Relaxed structures: GaAlAs2

In GaAlAs2, every Al atom was replaced by B or In. Each began in the structure of GaAlAs2, and the atoms and the lattice relaxed within its symmetry.

GaAlAs2 (I-42d), relaxed in r2SCAN (GPAW):
{"group": "I-42d", "cell": {"a": 5.681, "c": 11.368}, "sites": [["Al", "4a", 0, 0, 0], ["As", "8d", 0.2493, 0.25, 0.125], ["Ga", "4b", 0, 0, 0.5]]}

GaAlAs2 (I-42d), relaxed in LDA (CP2K):
{"group": "I-42d", "cell": {"a": 5.626, "c": 11.26}, "sites": [["Al", "4a", 0, 0, 0], ["As", "8d", 0.2497, 0.25, 0.125], ["Ga", "4b", 0, 0, 0.5]]}

GaBAs2 (I-42d), relaxed in PBEsol (Quantum ESPRESSO):
{"group": "I-42d", "cell": {"a": 5.262, "c": 10.175}, "sites": [["As", "8d", 0.1965, 0.25, 0.125], ["B", "4a", 0, 0, 0], ["Ga", "4b", 0, 0, 0.5]]}

GaBAs2 (I-42d), relaxed in LDA (CP2K):
{"group": "I-42d", "cell": {"a": 5.217, "c": 10.104}, "sites": [["As", "8d", 0.1963, 0.25, 0.125], ["B", "4a", 0, 0, 0], ["Ga", "4b", 0, 0, 0.5]]}

GaInAs2 (I-42d), relaxed in PBEsol (Quantum ESPRESSO):
{"group": "I-42d", "cell": {"a": 5.885, "c": 11.683}, "sites": [["As", "8d", 0.2252, 0.25, 0.625], ["Ga", "4b", 0, 0, 0.5], ["In", "4a", 0, 0, 0]]}
